Computed properties of TiCu2Al (P4/mmm)

TiCu2Al was derived from TiCo2Al (P4/mmm; itself made from TiCo3 by substitution) by replacing Co by Cu.

Method
The geometry is from PBE (VASP, 500 eV cutoff) under symmetry constraints. Values from the machine-learned potential MACE-MPA-0, r2SCAN (our DFT code) and RPBE (our DFT code) follow a separate relaxation.

Computing times, on virtual CPUs of a shared Intel Xeon (Granite Rapids) server
Method | k-points | One run
PBE (VASP) | 9×9×12 | not given
RPBE (our DFT code) | 9×9×12 | 8 s on 1 CPU
r2SCAN (our DFT code) | 9×9×12 | 19 s on 1 CPU
MACE-MPA-0 | n/a | under 1 s on 1 CPU
One run is the wall time to compute the 4-atom cell from scratch, at fixed geometry with those k-points, plus any analysis of its bands, orbitals and charges, which differs between methods.

The cell's proportions changed by 22% as it relaxed. The density of states is a broadened average over interpolated bands, and can be 20% or more from the value at the Fermi level itself. The Fermi velocity is from interpolated bands, which at times puts it 10 to 20% too low.

Structure
The crystal is tetragonal (P4/mmm). Its primitive cell in POSCAR format:
TiCu2Al
1.0
4.0054 0 0
0 4.0054 0
0 0 3.5095
Al Ti Cu
1 1 2
Direct
0.5 0.5 0
0 0 0
0.5 0 0.5
0 0.5 0.5

Properties
Formation energy (eV/atom): PBE gives −0.179, MACE-MPA-0 gives −0.190, RPBE gives −0.180
Volume per atom (Å³): PBE gives 14.08, MACE-MPA-0 gives 14.13, r2SCAN gives 13.66, RPBE gives 14.45
Bulk modulus (GPa): PBE gives 125, MACE-MPA-0 gives 118, r2SCAN gives 140
Density of states at E_F (states/eV per atom): PBE gives 0.89, r2SCAN gives 0.81, RPBE gives 0.90
Shear modulus (GPa): PBE gives 49, MACE-MPA-0 gives 56, r2SCAN gives 54
Debye temperature from elasticity (K): PBE gives 397, MACE-MPA-0 gives 422, r2SCAN gives 415
Highest phonon at Γ (cm⁻¹): PBE gives 321, MACE-MPA-0 gives 313, RPBE gives 312
Mean Fermi velocity (10⁵ m/s): PBE gives 3.3, r2SCAN gives 3.5, RPBE gives 3.3

It has no band gap in PBE, and the states at the Fermi level are mainly Ti d. The force field EAM disagrees on the shear modulus, giving 29 GPa.

Stability
At 0 K, PBE finds no imaginary vibration at the zone centre.